Relaxed structures: Nb5S4

Films of Nb5S4 with (101) faces were cut to different thicknesses. Each has the bulk's composition, and bare surfaces. The in-plane lattice was held at the bulk's, and all atoms relaxed.

Nb5S4 (I4/m), relaxed in PBEsol:
{"group": "I4/m", "cell": {"a": 9.585, "c": 3.294}, "sites": [["Nb", "2a", 0, 0, 0], ["Nb", "8h", 0.1244, 0.7975, 0.5], ["S", "8h", 0.061, 0.2733, 0]]}

The (101) surface of Nb5S4 (I4/m), 6.2 Å film, relaxed in r2SCAN:
18
Lattice="7.0342 -0.0014 0 -0.3935 7.0232 0 0 0 18.4551" pbc="T T F"
S 5.054 2.858 6.748
Nb 5.886 5.271 6.871
Nb 1.238 6.864 7.025
S 3.707 6.387 7.249
Nb 6.25 0.804 7.583
S 1.386 2.207 7.788
Nb 3.674 1.534 8.642
S 0.407 5.454 8.784
Nb 6.351 3.239 8.941
Nb 4.97 6.007 9.514
S 3.88 3.793 9.671
Nb 1.006 0.691 9.813
S 3.295 0.017 10.667
Nb 5.465 1.419 10.872
S 0.58 2.86 11.206
Nb 3.05 2.384 11.431
Nb 5.435 3.975 11.584
S 6.268 6.388 11.707

The (101) surface of Nb5S4 (I4/m), 6.2 Å film, relaxed in PBEsol:
18
Lattice="6.9751 0 0 -0.3889 6.9642 0 0 0 18.4551" pbc="T T F"
S 5.01 2.825 6.781
Nb 5.832 5.218 6.871
Nb 1.246 6.814 7.037
S 3.684 6.316 7.286
Nb 6.213 0.788 7.581
S 1.378 2.186 7.825
Nb 3.656 1.521 8.62
S 0.384 5.425 8.777
Nb 6.311 3.217 8.936
Nb 4.917 5.954 9.519
S 3.869 3.746 9.678
Nb 0.986 0.685 9.835
S 3.264 0.021 10.63
Nb 5.404 1.418 10.875
S 0.569 2.854 11.169
Nb 3.007 2.356 11.418
Nb 5.396 3.953 11.584
S 6.218 6.346 11.674

The (101) surface of Nb5S4 (I4/m), 9.3 Å film, relaxed in r2SCAN:
27
Lattice="7.0342 -0.0014 0 -0.3935 7.0232 0 0 0 21.5702" pbc="T T F"
S 5.037 2.849 6.753
Nb 5.897 5.247 6.785
Nb 1.329 6.885 6.97
S 3.772 6.329 7.259
Nb 6.285 0.801 7.563
S 1.409 2.219 7.717
Nb 3.697 1.465 8.543
S 0.403 5.506 8.667
Nb 6.375 3.331 8.867
Nb 5.003 5.959 9.553
Nb 1.009 0.739 9.763
S 4.069 3.606 9.883
S 2.876 6.995 10.551
Nb 5.465 1.482 10.785
S 0.626 2.994 11.019
S 6.468 6.382 11.687
Nb 2.887 2.228 11.807
Nb 5.534 4.029 12.018
Nb 4.162 6.657 12.703
S 3.1 4.484 12.903
Nb 0.2 1.501 13.027
S 2.488 0.747 13.853
Nb 4.646 2.164 14.007
S 6.765 3.659 14.311
Nb 2.174 3.104 14.6
S 5.893 0.115 14.817
Nb 4.64 4.741 14.786

The (101) surface of Nb5S4 (I4/m), 9.3 Å film, relaxed in PBEsol:
27
Lattice="6.9751 0 0 -0.3889 6.9642 0 0 0 21.5702" pbc="T T F"
S 4.984 2.839 6.804
Nb 5.843 5.211 6.816
Nb 1.314 6.835 7.003
S 3.735 6.275 7.325
Nb 6.228 0.803 7.577
S 1.393 2.198 7.777
Nb 3.667 1.476 8.57
S 0.387 5.467 8.692
Nb 6.329 3.297 8.892
Nb 4.947 5.907 9.571
Nb 0.992 0.727 9.798
S 4.038 3.585 9.899
S 2.847 6.932 10.549
Nb 5.42 1.471 10.785
S 0.628 2.974 11.022
S 6.413 6.322 11.671
Nb 2.872 2.215 11.772
Nb 5.503 4 11.999
Nb 4.121 6.61 12.678
S 3.088 4.439 12.878
Nb 0.198 1.466 13.001
S 2.471 0.744 13.793
Nb 4.612 2.139 13.993
S 6.715 3.631 14.245
Nb 2.161 3.072 14.567
S 5.855 0.103 14.766
Nb 4.607 4.695 14.754

The (101) surface of Nb5S4 (I4/m), 12.5 Å film, relaxed in r2SCAN:
36
Lattice="7.0342 -0.0014 0 -0.3935 7.0232 0 0 0 24.6852" pbc="T T F"
S 5.019 2.861 6.746
Nb 5.914 5.25 6.797
Nb 1.331 6.868 6.962
S 3.78 6.354 7.232
Nb 6.283 0.827 7.529
S 1.425 2.208 7.687
Nb 3.712 1.49 8.563
S 0.446 5.47 8.661
Nb 6.383 3.306 8.868
Nb 5.01 5.955 9.494
Nb 1.043 0.716 9.72
S 4.046 3.66 9.837
S 2.9 6.917 10.564
Nb 5.475 1.459 10.741
S 0.677 2.933 10.995
Nb 2.961 2.217 11.646
S 6.436 6.385 11.634
Nb 5.583 4.036 11.898
Nb 4.169 6.694 12.787
Nb 0.151 1.491 13.039
S 3.316 4.345 13.051
S 2.435 0.775 13.69
Nb 4.671 2.248 13.945
S -0.182 3.814 14.121
S 6.1 0.047 14.849
Nb 2.069 2.992 14.965
Nb 4.743 4.775 15.191
Nb 3.763 0.401 15.817
S 2.272 5.262 16.024
Nb 6.434 2.216 16.122
S 1.687 1.5 16.998
Nb 3.863 2.88 17.156
S 5.972 4.376 17.453
Nb 1.387 3.863 17.723
S 5.127 0.846 17.94
Nb 3.839 5.48 17.888

The (101) surface of Nb5S4 (I4/m), 12.5 Å film, relaxed in PBEsol:
36
Lattice="6.9751 0 0 -0.3889 6.9642 0 0 0 24.6852" pbc="T T F"
S 4.957 2.85 6.819
Nb 5.847 5.215 6.84
Nb 1.312 6.836 7.011
S 3.735 6.298 7.32
Nb 6.222 0.827 7.569
S 1.397 2.198 7.778
Nb 3.669 1.496 8.597
S 0.414 5.45 8.694
Nb 6.327 3.289 8.904
Nb 4.94 5.91 9.542
Nb 1.013 0.716 9.788
S 4.008 3.63 9.88
S 2.865 6.874 10.587
Nb 5.424 1.457 10.766
S 0.662 2.937 11.012
S 6.389 6.333 11.647
Nb 2.913 2.214 11.675
Nb 5.54 4.018 11.92
Nb 4.132 6.623 12.765
Nb 0.173 1.464 13.011
S 3.283 4.309 13.038
S 2.424 0.74 13.673
Nb 4.637 2.22 13.919
S -0.168 3.768 14.098
S 6.053 0.047 14.806
Nb 2.074 2.961 14.897
Nb 4.733 4.732 15.143
Nb 3.735 0.389 15.781
S 2.283 5.192 15.991
Nb 6.392 2.182 16.088
S 1.69 1.48 16.907
Nb 3.839 2.851 17.116
S 5.938 4.344 17.366
Nb 1.385 3.806 17.674
Nb 3.825 5.427 17.845
S 5.105 0.827 17.866
